Cs6Cr2O5 (Cm)

The starting structure is that of Cs6Fe2O5 (Cm), with Fe replaced by Cr.

How was it computed?
Structure relaxed by PBE in the program VASP.

Computing times, on virtual CPUs of a shared server
Method | k-points | One run
PBE (VASP) | 5×5×4 | 4.3 min on 16 CPUs
One run is the wall time to compute the 13-atom cell from scratch, at fixed geometry with those k-points, plus any analysis of its bands, orbitals and charges, which differs between methods.

Bulk Cs6Cr2O5 was computed with parallel spins. At its relaxed geometry under PBE, one antiparallel start ends about 45 meV per magnetic atom higher, and no other order was tried.

What does the calculation predict?
Property | PBE
Band gap (eV) | 0.12
Formation energy (eV/atom) | −1.263
Spin moment per atom (μB) | 0.31
Volume per atom (Å³) | 27.15

The PBE gap is so narrow that the bands may be crossed or inverted. The machine-learned potential PET-OMat-S has no result, as it relaxes the parent to another structure.

Where are the atoms?
The crystal is monoclinic (Cm). Its primitive cell in fractional coordinates:
a, b, c = 7.251, 7.251, 7.577 Å; α, β, γ = 95.62°, 95.62°, 115.65°
O 0.2951 0.2951 0.3765
O 0.7584 0.5114 0.5763
O 0.5114 0.7584 0.5763
O 0.9631 0.2108 0.0371
O 0.2108 0.9631 0.0371
Cr 0.1743 0.1743 0.1412
Cr 0.5287 0.5287 0.4915
Cs 0.007 0.007 0.6212
Cs 0.7223 0.7223 0.9718
Cs 0.0949 0.6122 0.3046
Cs 0.6122 0.0949 0.3046
Cs 0.1556 0.5698 0.8081
Cs 0.5698 0.1556 0.8081